Tetragonal V2AuCu from first principles

V2AuCu was derived from V2NiCu (P4/mmm) by replacing Ni by Au.

We optimised the atoms and lattice with plane-wave r2SCAN, keeping the symmetry. For comparison we relaxed it with the hybrid HSE06.

Computing times, on virtual CPUs of a shared AMD EPYC server
Method | k-points | One run
r2SCAN | 16×16×5 | 40 s on 1 CPU
r2SCAN+SOC | 16×16×5 | 86 s on 1 CPU
HSE06 | 13×13×4 | 64 s on 4 CPUs
One run is the wall time to compute the 4-atom cell from scratch, at fixed geometry with those k-points, plus any analysis of its bands, orbitals and charges, which differs between methods.

The plasma energy is the unscreened one, from the bands' slopes on the Fermi surface, which was sampled on a fine grid of its own, and not on the k-mesh. It is not the plasmon's energy, which is shifted by transitions between bands. Among metals that have been measured, Drude fits to optical data mostly come within 10% of such values for simple and noble metals. They are up to about 40% lower for transition metals and their compounds, and lower still for strongly correlated ones. The mean over directions is a root mean square. Spin-orbit coupling can matter with Au: in tests on metals with 5d elements, it lowered the plasma energy by 5% typically and 17% at most. The resistivity is only the part that phonons cause in a perfect, ordered crystal, by the Boltzmann equation with harmonic phonons and no thermal expansion. In tests, half of 74 compounds measured 1.1 to 2 times r2SCAN's value, or 1.2 to 2.1 times PBEsol's, in part from their defects. A quarter measured more, carbides often several times as much, and a few about a third less than was computed. Spin-orbit coupling is left out, and can matter with Au: in tests with Ta, W, Re, Ir and Pt, leaving it out put the resistivity 4 to 36% low. The mean over directions is the inverse of the mean conductivity, and is near a polycrystal's value. HSE06 tends to make a metal's bands too wide and its moments too large, so a GGA is often nearer to measurement.

The crystal is tetragonal, P4/mmm (No. 123), with a = 2.636 Å, c = 7.931 Å. Its sites are V 2g (0, 0, 0.271); Au 1c (1/2, 1/2, 0); Cu 1d (1/2, 1/2, 1/2).

At 0 K, r2SCAN finds no imaginary vibration in a supercell of 200 atoms. In r2SCAN it is unstable against its elements.

Property | Method and value
Formation energy (eV/atom) | r2SCAN gives 0.103, HSE06 gives 0.174
Volume per atom (Å³) | r2SCAN gives 13.78, HSE06 gives 13.75
Resistivity from phonons at 300 K (mean over directions), in μΩ cm | r2SCAN gives 24.9
Drude plasma energy (mean over directions), in eV | r2SCAN gives 5.11

It has no band gap in r2SCAN, and the states at the Fermi level are mainly V d. It has none in HSE06 either.